Relaxed structures: Ti3Hf2C2N3

Biaxial strain was applied to Ti3Hf2C2N3 in the (001) plane. Positive strain is tensile. Indices refer to the conventional cell of the ordered crystal (I4/mmm). The atoms and the rest of the lattice relaxed, so that the only stress is the imposed one.

Ti3Hf2C2N3 (I4/mmm), relaxed in optB86b-vdW (VASP):
{"group": "I4/mmm", "cell": {"a": 3.139, "c": 21.803}, "sites": [["C", "4e", 0, 0, 0.195], ["Hf", "4e", 0, 0, 0.3036], ["N", "2a", 0, 0, 0], ["N", "4e", 0, 0, 0.4051], ["Ti", "2b", 0, 0, 0.5], ["Ti", "4e", 0, 0, 0.0963]]}

Ti3Hf2C2N3 (I4/mmm), relaxed in LAK (VASP):
{"group": "I4/mmm", "cell": {"a": 3.164, "c": 22.008}, "sites": [["C", "4e", 0, 0, 0.1951], ["Hf", "4e", 0, 0, 0.3034], ["N", "2a", 0, 0, 0], ["N", "4e", 0, 0, 0.405], ["Ti", "2b", 0, 0, 0.5], ["Ti", "4e", 0, 0, 0.0965]]}

Ti3Hf2C2N3 (I4/mmm), relaxed in LDA (SIESTA):
{"group": "I4/mmm", "cell": {"a": 3.101, "c": 21.59}, "sites": [["C", "4e", 0, 0, 0.195], ["Hf", "4e", 0, 0, 0.3036], ["N", "2a", 0, 0, 0], ["N", "4e", 0, 0, 0.4051], ["Ti", "2b", 0, 0, 0.5], ["Ti", "4e", 0, 0, 0.0962]]}

Ti3Hf2C2N3 (I4/mmm), +0.8% biaxial strain in the (001) plane, relaxed in PBE (Quantum ESPRESSO):
{"group": "I4/mmm", "cell": {"a": 3.18, "c": 21.816}, "sites": [["C", "4e", 0, 0, 0.1948], ["Hf", "4e", 0, 0, 0.3038], ["N", "2a", 0, 0, 0], ["N", "4e", 0, 0, 0.4053], ["Ti", "2b", 0, 0, 0.5], ["Ti", "4e", 0, 0, 0.0961]]}

Ti3Hf2C2N3 (I4/mmm), +0.8% biaxial strain in the (001) plane, relaxed in optB86b-vdW (VASP):
{"group": "I4/mmm", "cell": {"a": 3.164, "c": 21.738}, "sites": [["C", "4e", 0, 0, 0.195], ["Hf", "4e", 0, 0, 0.3037], ["N", "2a", 0, 0, 0], ["N", "4e", 0, 0, 0.4051], ["Ti", "2b", 0, 0, 0.5], ["Ti", "4e", 0, 0, 0.0962]]}

Ti3Hf2C2N3 (I4/mmm), +0.8% biaxial strain in the (001) plane, relaxed in LAK (VASP):
{"group": "I4/mmm", "cell": {"a": 3.189, "c": 21.936}, "sites": [["C", "4e", 0, 0, 0.1951], ["Hf", "4e", 0, 0, 0.3035], ["N", "2a", 0, 0, 0], ["N", "4e", 0, 0, 0.405], ["Ti", "2b", 0, 0, 0.5], ["Ti", "4e", 0, 0, 0.0964]]}

Ti3Hf2C2N3 (I4/mmm), +0.8% biaxial strain in the (001) plane, relaxed in LDA (SIESTA):
{"group": "I4/mmm", "cell": {"a": 3.126, "c": 21.525}, "sites": [["C", "4e", 0, 0, 0.195], ["Hf", "4e", 0, 0, 0.3036], ["N", "2a", 0, 0, 0], ["N", "4e", 0, 0, 0.4051], ["Ti", "2b", 0, 0, 0.5], ["Ti", "4e", 0, 0, 0.0962]]}

Ti3Hf2C2N3 (I4/mmm), +1.6% biaxial strain in the (001) plane, relaxed in PBE (Quantum ESPRESSO):
{"group": "I4/mmm", "cell": {"a": 3.206, "c": 21.748}, "sites": [["C", "4e", 0, 0, 0.1948], ["Hf", "4e", 0, 0, 0.3038], ["N", "2a", 0, 0, 0], ["N", "4e", 0, 0, 0.4053], ["Ti", "2b", 0, 0, 0.5], ["Ti", "4e", 0, 0, 0.0961]]}

Ti3Hf2C2N3 (I4/mmm), +1.6% biaxial strain in the (001) plane, relaxed in optB86b-vdW (VASP):
{"group": "I4/mmm", "cell": {"a": 3.189, "c": 21.674}, "sites": [["C", "4e", 0, 0, 0.195], ["Hf", "4e", 0, 0, 0.3037], ["N", "2a", 0, 0, 0], ["N", "4e", 0, 0, 0.4052], ["Ti", "2b", 0, 0, 0.5], ["Ti", "4e", 0, 0, 0.0962]]}

Ti3Hf2C2N3 (I4/mmm), +1.6% biaxial strain in the (001) plane, relaxed in LAK (VASP):
{"group": "I4/mmm", "cell": {"a": 3.214, "c": 21.864}, "sites": [["C", "4e", 0, 0, 0.1951], ["Hf", "4e", 0, 0, 0.3035], ["N", "2a", 0, 0, 0], ["N", "4e", 0, 0, 0.4051], ["Ti", "2b", 0, 0, 0.5], ["Ti", "4e", 0, 0, 0.0963]]}

Ti3Hf2C2N3 (I4/mmm), +1.6% biaxial strain in the (001) plane, relaxed in LDA (SIESTA):
{"group": "I4/mmm", "cell": {"a": 3.151, "c": 21.462}, "sites": [["C", "4e", 0, 0, 0.195], ["Hf", "4e", 0, 0, 0.3036], ["N", "2a", 0, 0, 0], ["N", "4e", 0, 0, 0.4052], ["Ti", "2b", 0, 0, 0.5], ["Ti", "4e", 0, 0, 0.0962]]}

Ti3Hf2C2N3 (I4/mmm), +2.4% biaxial strain in the (001) plane, relaxed in PBE (Quantum ESPRESSO):
{"group": "I4/mmm", "cell": {"a": 3.231, "c": 21.685}, "sites": [["C", "4e", 0, 0, 0.1948], ["Hf", "4e", 0, 0, 0.3038], ["N", "2a", 0, 0, 0], ["N", "4e", 0, 0, 0.4054], ["Ti", "2b", 0, 0, 0.5], ["Ti", "4e", 0, 0, 0.0961]]}

Ti3Hf2C2N3 (I4/mmm), +2.4% biaxial strain in the (001) plane, relaxed in optB86b-vdW (VASP):
{"group": "I4/mmm", "cell": {"a": 3.214, "c": 21.613}, "sites": [["C", "4e", 0, 0, 0.195], ["Hf", "4e", 0, 0, 0.3037], ["N", "2a", 0, 0, 0], ["N", "4e", 0, 0, 0.4052], ["Ti", "2b", 0, 0, 0.5], ["Ti", "4e", 0, 0, 0.0962]]}

Ti3Hf2C2N3 (I4/mmm), +2.4% biaxial strain in the (001) plane, relaxed in LAK (VASP):
{"group": "I4/mmm", "cell": {"a": 3.24, "c": 21.793}, "sites": [["C", "4e", 0, 0, 0.1951], ["Hf", "4e", 0, 0, 0.3036], ["N", "2a", 0, 0, 0], ["N", "4e", 0, 0, 0.4051], ["Ti", "2b", 0, 0, 0.5], ["Ti", "4e", 0, 0, 0.0962]]}

Ti3Hf2C2N3 (I4/mmm), +2.4% biaxial strain in the (001) plane, relaxed in LDA (SIESTA):
{"group": "I4/mmm", "cell": {"a": 3.176, "c": 21.403}, "sites": [["C", "4e", 0, 0, 0.195], ["Hf", "4e", 0, 0, 0.3036], ["N", "2a", 0, 0, 0], ["N", "4e", 0, 0, 0.4052], ["Ti", "2b", 0, 0, 0.5], ["Ti", "4e", 0, 0, 0.0962]]}

Ti3Hf2C2N3 (I4/mmm), +2.4% biaxial strain in the (001) plane, other dimensions held, relaxed in PBE (Quantum ESPRESSO):
{"group": "I4/mmm", "cell": {"a": 3.231, "c": 21.887}, "sites": [["C", "4e", 0, 0, 0.1947], ["Hf", "4e", 0, 0, 0.304], ["N", "2a", 0, 0, 0], ["N", "4e", 0, 0, 0.4054], ["Ti", "2b", 0, 0, 0.5], ["Ti", "4e", 0, 0, 0.096]]}

Ti3Hf2C2N3 (I4/mmm), +2.4% biaxial strain in the (001) plane, other dimensions held, relaxed in optB86b-vdW (VASP):
{"group": "I4/mmm", "cell": {"a": 3.214, "c": 21.803}, "sites": [["C", "4e", 0, 0, 0.1949], ["Hf", "4e", 0, 0, 0.3038], ["N", "2a", 0, 0, 0], ["N", "4e", 0, 0, 0.4052], ["Ti", "2b", 0, 0, 0.5], ["Ti", "4e", 0, 0, 0.0961]]}

Ti3Hf2C2N3 (I4/mmm), +2.4% biaxial strain in the (001) plane, other dimensions held, relaxed in LAK (VASP):
{"group": "I4/mmm", "cell": {"a": 3.24, "c": 22.007}, "sites": [["C", "4e", 0, 0, 0.195], ["Hf", "4e", 0, 0, 0.3037], ["N", "2a", 0, 0, 0], ["N", "4e", 0, 0, 0.4051], ["Ti", "2b", 0, 0, 0.5], ["Ti", "4e", 0, 0, 0.0962]]}

Ti3Hf2C2N3 (I4/mmm), +2.4% biaxial strain in the (001) plane, other dimensions held, relaxed in LDA (SIESTA):
{"group": "I4/mmm", "cell": {"a": 3.176, "c": 21.59}, "sites": [["C", "4e", 0, 0, 0.195], ["Hf", "4e", 0, 0, 0.3037], ["N", "2a", 0, 0, 0], ["N", "4e", 0, 0, 0.4052], ["Ti", "2b", 0, 0, 0.5], ["Ti", "4e", 0, 0, 0.0961]]}
